Relaxed structures: In2TeSe

In In2TeSe, every In atom was replaced by Al, Ga or Pb. Each began in the structure of In2TeSe, and the atoms and the lattice relaxed within its symmetry.

Pb2TeSe (P4mm), unstable to distortion according to a learned potential, relaxed in PBEsol (VASP):
{"group": "P4mm", "cell": {"a": 5.421, "c": 4.019}, "sites": [["Pb", "2c", 0, 0.5, 0.4664], ["Se", "1a", 0, 0, 0.1512], ["Te", "1b", 0.5, 0.5, 0.9161]]}

Pb2TeSe (Ima2), held on the lattice of In2TeSe, relaxed in PBEsol (VASP):
{"group": "Ima2", "cell": {"a": 6.869, "b": 8.166, "c": 8.162}, "sites": [["Pb", "4a", 0, 0, 0.2641], ["Pb", "4a", 0, 0, 0.7647], ["Se", "4b", 0.25, 0.25, 0.9316], ["Te", "4b", 0.25, 0.7487, 0.0396]]}
